Computed properties of NaSO2Br (P21/m)

The starting structure is a calculated one, made by putting other elements into a structure from the Materials Project or the Crystallography Open Database and relaxing it with the learned potential PET-OMat.

PBEsol: plane-wave DFT (our DFT code), gave the structure
HSE06: hybrid DFT (our DFT code), at the PBEsol geometry
r2SCAN: meta-GGA DFT (our DFT code), relaxed for itself

Computing times, on virtual CPUs of a shared AMD EPYC server
Method | k-points | One run
PBEsol (our DFT code) | 5×5×4 | 33 s on 1 CPU
r2SCAN (our DFT code) | 5×5×4 | 30 s on 1 CPU
OFR2 (VASP) | 5×5×4 | not given
HSE06 (our DFT code) | 3×3×3 | 48 s on 1 CPU
One run is the wall time to compute the 10-atom cell from scratch, at fixed geometry with those k-points, plus any analysis of its bands, orbitals and charges, which differs between methods. Semilocal runs correct the energies, forces and stresses of HSE06 (our DFT code) for a coarse k-mesh, and a single run's time leaves them out.

The formation energy's elemental references include the Br2 molecule and the S8 molecule. The HSE06 k-mesh is coarse, which can put its gap about 0.05 eV off.

{"space_group": "P21/m (No. 11)", "abc_angstrom": [5.505, 5.678, 6.844], "angles": [90, 102.87, 90], "sites": [["O", "4f", 0.2507, 0.5362, 0.1411], ["Na", "2e", 0.9508, 0.25, 0.1898], ["S", "2e", 0.2966, 0.75, 0.2668], ["Br", "2e", 0.2071, 0.25, 0.6339]]}

At 0 K, PBEsol finds no imaginary vibration at the zone centre.

Property | Method and value
Band gap (eV) | PBEsol gives 1.66, HSE06 gives 2.56, r2SCAN gives 2.40
Formation energy (eV/atom) | PBEsol gives −1.343, r2SCAN gives −1.394
Volume per atom (Å³) | PBEsol gives 20.85, r2SCAN gives 21.21
Bulk modulus (GPa) | PBEsol gives 12, r2SCAN gives 13
Harmonic-mean electron mass (m_e) | HSE06 gives 0.661
Harmonic-mean hole mass (m_e) | PBEsol gives 0.81, HSE06 gives 0.78, r2SCAN gives 2.36

In PBEsol the gap is direct; the conduction edge is mainly S p and O p. The machine-learned potential SevenNet-0 has no result, as it relaxes the parent to another structure.